Relaxed structures: Li3LaSb2

In Li3LaSb2, every Sb atom was replaced by P or As. Each began in the structure of Li3LaSb2, and the atoms and the lattice relaxed within its symmetry.

Li3LaSb2 (P-3m1), relaxed in HSE06 (VASP):
{"group": "P-3m1", "cell": {"a": 4.617, "c": 7.44}, "sites": [["La", "1b", 0, 0, 0.5], ["Li", "1a", 0, 0, 0], ["Li", "2d", "1/3", "2/3", 0.1421], ["Sb", "2d", "1/3", "2/3", 0.759]]}

Li3LaSb2 (P-3m1), relaxed in LDA (GPAW):
{"group": "P-3m1", "cell": {"a": 4.538, "c": 7.278}, "sites": [["La", "1b", 0, 0, 0.5], ["Li", "1a", 0, 0, 0], ["Li", "2d", "1/3", "2/3", 0.1436], ["Sb", "2d", "1/3", "2/3", 0.7582]]}

Li3LaP2 (P-3m1), relaxed in HSE06 (VASP):
{"group": "P-3m1", "cell": {"a": 4.218, "c": 6.864}, "sites": [["La", "1b", 0, 0, 0.5], ["Li", "1a", 0, 0, 0], ["Li", "2d", "1/3", "2/3", 0.1376], ["P", "2d", "1/3", "2/3", 0.7622]]}

Li3LaP2 (P-3m1), relaxed in PBEsol (Quantum ESPRESSO):
{"group": "P-3m1", "cell": {"a": 4.195, "c": 6.803}, "sites": [["La", "1b", 0, 0, 0.5], ["Li", "1a", 0, 0, 0], ["Li", "2d", "1/3", "2/3", 0.1397], ["P", "2d", "1/3", "2/3", 0.7613]]}

Li3LaP2 (P-3m1), relaxed in r2SCAN (VASP):
{"group": "P-3m1", "cell": {"a": 4.23, "c": 6.879}, "sites": [["La", "1b", 0, 0, 0.5], ["Li", "1a", 0, 0, 0], ["Li", "2d", "1/3", "2/3", 0.1394], ["P", "2d", "1/3", "2/3", 0.763]]}

Li3LaP2 (P-3m1), relaxed in LDA (GPAW):
{"group": "P-3m1", "cell": {"a": 4.163, "c": 6.752}, "sites": [["La", "1b", 0, 0, 0.5], ["Li", "1a", 0, 0, 0], ["Li", "2d", "1/3", "2/3", 0.139], ["P", "2d", "1/3", "2/3", 0.7617]]}

Li3LaAs2 (P-3m1), relaxed in HSE06 (VASP):
{"group": "P-3m1", "cell": {"a": 4.33, "c": 7.03}, "sites": [["As", "2d", "1/3", "2/3", 0.7608], ["La", "1b", 0, 0, 0.5], ["Li", "1a", 0, 0, 0], ["Li", "2d", "1/3", "2/3", 0.1386]]}

Li3LaAs2 (P-3m1), held on the lattice of Li3LaSb2, relaxed in HSE06 (VASP):
{"group": "P-3m1", "cell": {"a": 4.617, "c": 7.437}, "sites": [["As", "2d", "1/3", "2/3", 0.7514], ["La", "1b", 0, 0, 0.5], ["Li", "1a", 0, 0, 0], ["Li", "2d", "1/3", "2/3", 0.145]]}

Li3LaAs2 (P-3m1), held on the lattice of Li3LaSb2, relaxed in PBEsol (Quantum ESPRESSO):
{"group": "P-3m1", "cell": {"a": 4.588, "c": 7.346}, "sites": [["As", "2d", "1/3", "2/3", 0.7494], ["La", "1b", 0, 0, 0.5], ["Li", "1a", 0, 0, 0], ["Li", "2d", "1/3", "2/3", 0.147]]}

Li3LaAs2 (P-3m1), held on the lattice of Li3LaSb2, relaxed in r2SCAN (VASP):
{"group": "P-3m1", "cell": {"a": 4.639, "c": 7.476}, "sites": [["As", "2d", "1/3", "2/3", 0.7517], ["La", "1b", 0, 0, 0.5], ["Li", "1a", 0, 0, 0], ["Li", "2d", "1/3", "2/3", 0.143]]}

Li3LaAs2 (P-3m1), held on the lattice of Li3LaSb2, relaxed in LDA (GPAW):
{"group": "P-3m1", "cell": {"a": 4.539, "c": 7.275}, "sites": [["As", "2d", "1/3", "2/3", 0.7501], ["La", "1b", 0, 0, 0.5], ["Li", "1a", 0, 0, 0], ["Li", "2d", "1/3", "2/3", 0.146]]}
